Relaxed structures: TiFeO3

One point defect at a time was put into TiFeO3: Fe-on-Ti antisite; Fe vacancy; Fe interstitial. The perfect cell has 40 atoms. Its lattice was held, and the atoms relaxed.

A neutral Fe vacancy in TiFeO3 (R-3), 40-atom cell, spin-polarized, relaxed in PBEsol:
39
Lattice="-5.0197 2.8981 -4.6207 5.0197 2.8981 -4.6207 0 -5.7962 -4.6207" pbc="T T T"
Fe -0.007 0.002 -11.814
O -0.802 -1.316 -10.34
O 1.531 -0.027 -10.34
O -0.751 1.349 -10.34
Ti -2.519 -1.485 -9.533
Ti 2.536 -1.429 -9.533
Ti -0.04 2.921 -9.533
Ti -0.008 0.002 -8.931
O -1.794 -2.808 -8.096
O 3.236 -2.804 -8.132
O -4.06 -1.404 -8.132
O 0.939 -1.4 -8.113
O -1.696 -0.116 -8.113
O 3.319 -0.14 -8.096
O 0.734 1.523 -8.113
O -1.548 2.954 -8.096
O 0.801 4.214 -8.132
Fe 0.016 -2.968 -7.176
Fe -2.592 1.467 -7.177
Fe 2.552 1.508 -7.177
Fe -2.484 -1.41 -6.647
Fe 2.453 -1.436 -6.647
Fe 0.008 2.853 -6.647
O -0.892 -4.072 -5.725
O 1.548 -2.98 -5.745
O -0.721 -1.496 -5.716
O -3.368 0.146 -5.746
O 1.647 0.133 -5.716
O 3.962 1.273 -5.725
O -0.948 1.37 -5.715
O -3.094 2.805 -5.725
O 1.797 2.84 -5.745
Ti -0.008 0.002 -4.731
Ti -0.025 -2.906 -4.355
Ti 2.52 1.441 -4.355
Ti -2.518 1.471 -4.355
O 0.772 -1.417 -3.575
O -1.627 0.036 -3.575
O 0.832 1.387 -3.575

A neutral Fe interstitial in TiFeO3 (R-3), 40-atom cell, spin-polarized, relaxed in PBEsol:
{"group": "R-3", "cell": {"a": 10.039, "c": 13.862}, "sites": [["Fe", "3a", 0, 0, 0], ["Fe", "6c", 0, 0, 0.3605], ["Fe", "18f", 0.0058, 0.5027, 0.6521], ["O", "18f", 0.0029, 0.3469, 0.2453], ["O", "18f", 0.009, 0.8444, 0.2553], ["O", "18f", 0.0097, 0.8259, 0.5786], ["O", "18f", 0.0131, 0.1687, 0.0923], ["Ti", "6c", 0, 0, 0.1774], ["Ti", "18f", 0.0008, 0.5025, 0.1482]]}
